Relaxed structures: SnHfSiGeO7

A uniaxial stress strained SnHfSiGeO7 along [001]. Positive strain is tensile. Indices refer to the conventional cell of the ordered crystal (P1). The atoms and the rest of the lattice relaxed, so that the only stress is the imposed one.

SnHfSiGeO7 (P1), relaxed in rev-vdW-DF2 (CP2K):
11
Lattice="-1.123 -0.0044 5.5332 5.6507 0.0224 0.0074 -0.5003 4.6936 -0.6881" pbc="T T T"
Ge 2.234 2.699 0.2
O 0.72 3.58 0.454
O -0.469 1.148 1.617
O 2.822 2.465 1.892
Sn 1.11 4.676 2.639
Si 4.25 2.044 2.662
O -0.748 3.399 3.274
O 3.806 1.111 3.945
O 2.28 3.635 4.792
O 0.655 1.118 5.101
Hf 4.524 0.035 5.521

SnHfSiGeO7 (P1), -1.2% uniaxial strain along [001], relaxed in r2SCAN (our DFT code):
11
Lattice="-1.0959 -0.0027 5.4845 5.5615 0.0042 0.0165 -0.5083 4.6956 -0.6846" pbc="T T T"
Hf 5.548 0.025 0.017
Ge 2.174 2.689 0.198
O 0.667 3.521 0.44
O -0.467 1.131 1.631
O 2.824 2.495 1.83
Si 4.184 2.041 2.649
Sn 1.088 4.639 2.685
O -0.707 3.408 3.225
O 3.745 1.144 3.939
O 2.172 3.637 4.691
O 0.689 1.105 5.059

SnHfSiGeO7 (P1), -1.2% uniaxial strain along [001], relaxed in PBEsol (our DFT code):
11
Lattice="-1.1029 -0.0127 5.4919 5.5609 0.0083 0.0093 -0.5039 4.6997 -0.6926" pbc="T T T"
Ge 2.18 2.696 0.184
O 0.684 3.56 0.453
O -0.452 1.137 1.627
O 2.799 2.479 1.839
Si 4.18 2.034 2.647
Sn 1.096 4.629 2.656
O -0.719 3.399 3.247
O 3.722 1.115 3.924
O 2.191 3.634 4.7
O 0.665 1.108 5.041
Hf 4.45 0.02 5.494

SnHfSiGeO7 (P1), -1.2% uniaxial strain along [001], relaxed in rev-vdW-DF2 (CP2K):
11
Lattice="-1.1004 -0.0053 5.5422 5.5828 0.0299 0.0163 -0.4886 4.7152 -0.6897" pbc="T T T"
Ge 2.209 2.705 0.202
O 0.694 3.581 0.455
O -0.457 1.156 1.62
O 2.785 2.495 1.904
Sn 1.109 4.7 2.624
Si 4.208 2.069 2.679
O -0.719 3.415 3.282
O 3.772 1.131 3.962
O 2.264 3.652 4.801
O 0.68 1.112 5.126
Hf 4.474 0.048 5.541

SnHfSiGeO7 (P1), -2.4% uniaxial strain along [001], relaxed in r2SCAN (our DFT code):
11
Lattice="-1.0715 -0.0031 5.4891 5.4939 0.0109 0.027 -0.4977 4.7187 -0.6855" pbc="T T T"
Hf 5.478 0.038 0.031
Ge 2.149 2.696 0.198
O 0.644 3.527 0.443
O -0.454 1.137 1.637
O 2.788 2.524 1.839
Si 4.142 2.065 2.667
Sn 1.093 4.659 2.671
O -0.679 3.424 3.231
O 3.708 1.167 3.958
O 2.157 3.655 4.693
O 0.711 1.103 5.075

SnHfSiGeO7 (P1), -2.4% uniaxial strain along [001], relaxed in PBEsol (our DFT code):
11
Lattice="-1.0793 -0.0131 5.4978 5.4933 0.0163 0.0191 -0.4921 4.7216 -0.6933" pbc="T T T"
Hf 5.481 0.047 0.015
Ge 2.156 2.702 0.184
O 0.658 3.562 0.456
O -0.44 1.141 1.633
O 2.766 2.516 1.848
Sn 1.099 4.651 2.641
Si 4.139 2.059 2.665
O -0.687 3.414 3.254
O 3.687 1.139 3.943
O 2.174 3.652 4.701
O 0.689 1.103 5.063

SnHfSiGeO7 (P1), -2.4% uniaxial strain along [001], relaxed in rev-vdW-DF2 (CP2K):
11
Lattice="-1.0773 -0.0068 5.5501 5.515 0.0366 0.0256 -0.4774 4.7376 -0.6917" pbc="T T T"
Ge 2.184 2.711 0.202
O 0.669 3.585 0.457
O -0.446 1.161 1.624
O 2.752 2.528 1.913
Sn 1.11 4.721 2.611
Si 4.166 2.092 2.696
O -0.689 3.43 3.29
O 3.737 1.153 3.979
O 2.244 3.67 4.805
O 0.705 1.105 5.15
Hf 4.425 0.059 5.56

SnHfSiGeO7 (P1), -3.6% uniaxial strain along [001], relaxed in r2SCAN (our DFT code):
11
Lattice="-1.0478 -0.0045 5.4951 5.4264 0.0179 0.0366 -0.4868 4.7423 -0.6871" pbc="T T T"
Hf 5.407 0.052 0.044
Ge 2.126 2.703 0.198
O 0.623 3.537 0.447
O -0.444 1.145 1.641
O 2.751 2.555 1.85
Si 4.098 2.088 2.684
Sn 1.097 4.677 2.656
O -0.652 3.438 3.237
O 3.672 1.187 3.975
O 2.143 3.672 4.697
O 0.731 1.103 5.092

SnHfSiGeO7 (P1), -3.6% uniaxial strain along [001], relaxed in PBEsol (our DFT code):
11
Lattice="-1.0555 -0.0138 5.5034 5.4258 0.0238 0.0288 -0.4805 4.7441 -0.6943" pbc="T T T"
Hf 5.41 0.06 0.028
Ge 2.131 2.709 0.184
O 0.634 3.566 0.46
O -0.428 1.147 1.638
O 2.732 2.55 1.857
Sn 1.103 4.672 2.627
Si 4.096 2.084 2.682
O -0.657 3.429 3.262
O 3.652 1.163 3.961
O 2.156 3.67 4.702
O 0.712 1.099 5.084

SnHfSiGeO7 (P1), -3.6% uniaxial strain along [001], relaxed in rev-vdW-DF2 (CP2K):
11
Lattice="-1.0536 -0.0089 5.558 5.4472 0.0436 0.0353 -0.466 4.7612 -0.6943" pbc="T T T"
Ge 2.16 2.718 0.202
O 0.648 3.596 0.461
O -0.438 1.164 1.628
O 2.716 2.557 1.922
Sn 1.109 4.743 2.594
Si 4.122 2.115 2.713
O -0.66 3.446 3.295
O 3.703 1.178 4
O 2.228 3.687 4.81
O 0.729 1.1 5.174
Hf 4.378 0.068 5.578

SnHfSiGeO7 (P1), -3.6% uniaxial strain along [001], other dimensions held, relaxed in r2SCAN (our DFT code):
11
Lattice="-1.0794 -0.0021 5.4797 5.4264 -0.0026 0.0058 -0.5004 4.673 -0.6835" pbc="T T T"
Hf 5.406 0.021 0.014
Ge 2.11 2.665 0.18
O 0.589 3.45 0.454
O -0.468 1.107 1.646
O 2.75 2.542 1.821
Si 4.081 2.041 2.647
Sn 1.058 4.633 2.629
O -0.656 3.395 3.24
O 3.644 1.159 3.942
O 2.086 3.603 4.631
O 0.706 1.06 5.083

SnHfSiGeO7 (P1), -3.6% uniaxial strain along [001], other dimensions held, relaxed in PBEsol (our DFT code):
11
Lattice="-1.0851 -0.012 5.4844 5.4258 0 0 -0.4974 4.6786 -0.6914" pbc="T T T"
Hf 5.408 0.026 0
Ge 2.112 2.671 0.166
O 0.595 3.478 0.464
O -0.443 1.111 1.648
O 2.73 2.525 1.827
Si 4.081 2.036 2.645
Sn 1.06 4.632 2.595
O -0.666 3.392 3.258
O 3.625 1.136 3.931
O 2.097 3.604 4.635
O 0.689 1.056 5.068

SnHfSiGeO7 (P1), -3.6% uniaxial strain along [001], other dimensions held, relaxed in rev-vdW-DF2 (CP2K):
11
Lattice="-1.082 -0.0041 5.5333 5.4471 0.0217 0.0073 -0.4816 4.6937 -0.688" pbc="T T T"
Ge 2.138 2.681 0.186
O 0.603 3.501 0.47
O 4.976 1.154 1.628
O 2.719 2.569 1.894
Sn 1.072 4.699 2.575
Si 4.107 2.075 2.671
O -0.649 3.399 3.296
O 3.683 1.148 3.959
O 2.168 3.613 4.721
O 0.71 1.051 5.177
Hf 4.346 0.04 5.527
